Orthorhombic Hf2ZrV from first principles

The starting structure is that of HfZr (P-6m2), with 1/2 of the Zr replaced by V in one ordered arrangement.

VASP relaxed the cell in PBE, with PBE PAW potentials (V_sv, Zr_sv, Hf_pv), a 500 eV cutoff, Gaussian smearing of 0.1 eV. A copy was also relaxed with the machine-learned potential PET-OMat-S.

Computing times, on virtual CPUs of a shared server
Method | k-points | One run
PBE (VASP) | 11×11×11 | 4.2 min on 12 CPUs
PET-OMat-S | n/a | under 1 s on 1 CPU
One run is the wall time to compute the 4-atom cell from scratch, at fixed geometry with those k-points, plus any analysis of its bands, orbitals and charges, which differs between methods.

A machine-learned potential finds that this structure, once disturbed, distorts and gains at least 10 meV per atom. The density of states is a broadened average over interpolated bands, and can be 20% or more from the value at the Fermi level itself. The Fermi velocity is from interpolated bands, which at times puts it 10 to 20% too low. The spins were started parallel, and another order may lie lower.

Property | Method and value
Formation energy (eV/atom) | PBE gives 0.135, PET-OMat-S gives 0.141
Spin moment per atom (μB) | PBE gives 0.43
Volume per atom (Å³) | PBE gives 20.55, PET-OMat-S gives 20.56
Bulk modulus (GPa) | PET-OMat-S gives 97
Density of states at E_F (states/eV per atom) | PBE gives 1.38
Mean Fermi velocity (10⁵ m/s) | PBE gives 2.2

It has no band gap in PBE, and the states at the Fermi level are mainly V d and Hf d.

At 0 K, PET-OMat-S finds it unstable, with imaginary vibration in a supercell of 64 atoms (down to 43i cm⁻¹). In PBE it is unstable against its elements.

The crystal is orthorhombic (Imm2). Its primitive cell in POSCAR format:
Hf2ZrV
1.0
0 -3.3809 0
0 0 4.9388
-4.9217 1.6904 2.4694
V Zr Hf
1 1 2
Direct
0.5 0.4533 0
0 0.9205 0
0.2237 0.1728 0.4473
0.7763 0.6201 0.5527